Relaxed structures: U3As4

One point defect at a time was put into U3As4: U vacancy; C interstitial. The perfect cell has 28 atoms. In each cell the atoms and the lattice relaxed.

A neutral U vacancy in U3As4 (I-43d), 28-atom cell, spin-polarized, relaxed in PBEsol:
{"group": "P-4", "cell": {"a": 8.315, "c": 8.345}, "sites": [["As", "4h", 0.0786, 0.3295, 0.9529], ["As", "4h", 0.0805, 0.1697, 0.2966], ["As", "4h", 0.1735, 0.5736, 0.5379], ["As", "4h", 0.3262, 0.5823, 0.1998], ["U", "1a", 0, 0, 0], ["U", "2g", 0, 0.5, 0.2463], ["U", "4h", 0.1302, 0.2506, 0.6236], ["U", "4h", 0.2524, 0.6227, 0.864]]}

A neutral C interstitial in U3As4 (I-43d), 28-atom cell, spin-polarized, relaxed in PBEsol:
{"group": "R3", "cell": {"a": 11.856, "c": 14.583}, "sites": [["As", "3a", 0, 0, 0.0762], ["As", "3a", 0, 0, 0.3247], ["As", "3a", 0, 0, 0.5593], ["As", "3a", 0, 0, 0.8401], ["As", "9b", 0.1135, 0.7283, 0.5539], ["As", "9b", 0.1138, 0.7263, 0.0531], ["As", "9b", 0.1141, 0.3861, 0.8034], ["As", "9b", 0.1144, 0.3861, 0.2998], ["C", "3a", 0, 0, 0.6992], ["U", "9b", 0.0406, 0.8325, 0.204], ["U", "9b", 0.0429, 0.8368, 0.7043], ["U", "9b", 0.0431, 0.213, 0.4516], ["U", "9b", 0.0432, 0.2111, 0.9567]]}
